Y4Sb3Te (Cmmm)

Y4Sb3Te was derived from Sc4Sb3Te (Cmmm) by replacing Sc by Y.

The geometry is from r2SCAN (VASP, 450 eV cutoff) under symmetry constraints. Single-point runs followed with the hybrid HSE06 (VASP). Values from PBEsol (VASP) and the machine-learned potential PET-OMat-S follow a separate relaxation.

Computing times, on virtual CPUs of a shared AMD EPYC server
Method | k-points | One run
r2SCAN (VASP) | 5×5×9 | 2.8 min on 4 CPUs
PBEsol (VASP) | 5×5×9 | 4.7 min on 1 CPU
HSE06 (VASP) | 4×4×8 | 17 min on 16 CPUs
PET-OMat-S | n/a | under 1 s on 1 CPU
One run is the wall time to compute the 8-atom cell from scratch, at fixed geometry with those k-points, plus any analysis of its bands, orbitals and charges, which differs between methods. HSE06 (VASP) takes its exact exchange from every second k-point along each axis.

HSE06 tends to make a metal's bands too wide and its moments too large, so a GGA is often nearer to measurement. The density of states is a broadened average over interpolated bands, and can be 20% or more from the value at the Fermi level itself.

{"space_group": "Cmmm (No. 65)", "abc_angstrom": [8.769, 12.398, 4.385], "angles": [90, 90, 90], "sites": [["Y", "4g", 0.2573, 0, 0], ["Y", "4j", 0, 0.2533, 0.5], ["Sb", "2c", 0, 0.5, 0.5], ["Sb", "4e", 0.25, 0.25, 0], ["Te", "2d", 0, 0, 0.5]]}

Formation energy (eV/atom): r2SCAN gives −1.490, PBEsol gives −1.283, PET-OMat-S gives −1.246
Volume per atom (Å³): r2SCAN gives 29.79, PBEsol gives 28.54, PET-OMat-S gives 29.79
Bulk modulus (GPa): PET-OMat-S gives 60
Density of states within 0.4 eV of E_F (states/eV per atom): r2SCAN gives 0.26, HSE06 gives 0.22, PBEsol gives 0.27

It has no band gap in r2SCAN, and the states at the Fermi level are mainly Y d. It has none in HSE06 either.

At 0 K, PET-OMat-S finds no imaginary vibration in a supercell of 16 atoms.